Triclinic Ag4S3O3 from first principles

This crystal was derived from Ag2O3 (Fdd2) by replacing 50% of the O by S in an ordered pattern.

Our DFT code relaxed the cell in r2SCAN, with our DFT code's soft PAW datasets, plane waves to 500 eV, Gaussian smearing of 0.1 eV. That geometry also served for the hybrid HSE06 (our DFT code) and AM05 (VASP). A copy was also relaxed with PBEsol (our DFT code).

Computing times, on virtual CPUs of a shared AMD EPYC server
Method | k-points | One run
r2SCAN (our DFT code) | 10×10×10 | 3.2 min on 6 CPUs
r2SCAN (VASP) | 10×10×10 | not given
PBEsol (our DFT code) | 10×10×10 | 4.8 min on 2 CPUs
AM05 (VASP) | 10×10×10 | not given
TM (VASP) | 10×10×10 | not given
r2SCAN (our DFT code, second run) | 10×10×10 | 2.5 min on 4 CPUs
HSE06 (our DFT code) | 10×10×10 | 3.7 min on 16 CPUs
One run is the wall time to compute the 10-atom cell from scratch, at fixed geometry with those k-points, plus any analysis of its bands, orbitals and charges, which differs between methods.

The formation energy's elemental references include the S8 molecule.

The crystal is triclinic (P1). Its primitive cell in POSCAR format:
Ag4S3O3
1.0
-0.0602 -0.1118 4.192
-5.5901 -0.0263 -2.0117
-0.07 -7.0732 -1.9072
O S Ag
3 3 4
Direct
0.9505 0.0292 0.9896
0.6833 0.4809 0.5205
0.1437 0.9644 0.6597
0.551 0.9989 0.3336
0.3231 0.5026 0.8099
0.0018 0.5209 0.1756
0.8984 0.223 0.5973
0.0531 0.7515 0.4293
0.4256 0.2617 0.0819
0.0777 0.7669 0.9026

Property | Method and value
Band gap (eV) | r2SCAN gives 0.28, HSE06 gives 0.85, PBEsol gives 0.11, AM05 gives 0.12
Formation energy (eV/atom) | r2SCAN gives 0.116, PBEsol gives 0.108
Volume per atom (Å³) | r2SCAN gives 16.78, PBEsol gives 16.15
Harmonic-mean electron mass (m_e) | HSE06 gives 0.815

The r2SCAN gap is so narrow that the bands may be crossed or inverted. Local-orbital vdW-DF2 in the program SIESTA has no result, as its relaxation didn't settle in 14 steps. The machine-learned potential SevenNet-0 has no result, as it relaxes the crystal to another structure.

In r2SCAN it is unstable against its elements.